Relaxed structures: Ti2HfMoC4

One point defect at a time was put into Ti2HfMoC4: C vacancy (next to 1 Hf, 2 Mo and 3 Ti); Hf-on-Mo antisite. The perfect cell has 32 atoms. Its lattice was held, and the atoms relaxed.

A neutral C vacancy (next to 1 Hf, 2 Mo and 3 Ti) in Ti2HfMoC4 (P2/m), 32-atom cell, relaxed in PBE (Quantum ESPRESSO):
31
Lattice="3.6225 0 5.1041 -1.7916 6.2416 5.0904 -1.7916 -6.2416 5.0904" pbc="T T T"
Hf -0.87 -1.545 2.528
C 0.057 0.008 3.861
Ti 0.882 -1.597 5.121
Ti -1.768 -0.009 5.106
Ti 0.925 1.56 5.089
Ti -1.768 3.13 5.106
C 1.761 -3.137 6.337
C -0.866 -1.583 6.322
C 1.786 0.003 6.327
C 1.786 3.118 6.327
C -0.866 4.703 6.322
C -0.844 1.56 6.351
Hf -2.662 -1.576 7.619
Mo 0.018 -0.076 7.621
Mo 0.018 3.197 7.621
Mo 0.056 -3.007 7.725
Hf 2.684 1.56 7.671
Mo 0.056 6.128 7.725
C 0.876 -4.681 8.932
C 0.907 1.56 8.937
C -1.735 -3.129 8.952
C 0.9 -1.578 8.954
C -1.749 0.012 8.969
C -1.749 3.109 8.969
C 0.9 4.699 8.954
Ti 1.77 -3.032 10.136
Ti -0.776 1.56 10.108
Ti 1.77 6.152 10.136
Ti -0.91 -1.524 10.211
C -0.03 0.016 11.427
Hf 0.921 1.56 12.75

A neutral Hf-on-Mo antisite in Ti2HfMoC4 (P2/m), 32-atom cell, relaxed in PBE (Quantum ESPRESSO):
{"group": "C2/m", "cell": {"a": 10.793, "b": 12.483, "c": 6.259, "beta": 125.25}, "sites": [["C", "4i", 0.245, 0.5, 0.254], ["C", "4i", 0.2485, 0.5, 0.7388], ["C", "8j", 0.0047, 0.1287, 0.2506], ["C", "8j", 0.005, 0.3753, 0.2555], ["C", "8j", 0.2497, 0.2498, 0.2595], ["Hf", "2c", 0, 0, 0.5], ["Hf", "8j", 0.2493, 0.3745, 0.998], ["Mo", "2d", 0, 0.5, 0.5], ["Mo", "4h", 0, 0.2511, 0.5], ["Ti", "2a", 0, 0, 0], ["Ti", "2b", 0, 0.5, 0], ["Ti", "4g", 0, 0.2524, 0], ["Ti", "8j", 0.249, 0.3744, 0.4999]]}
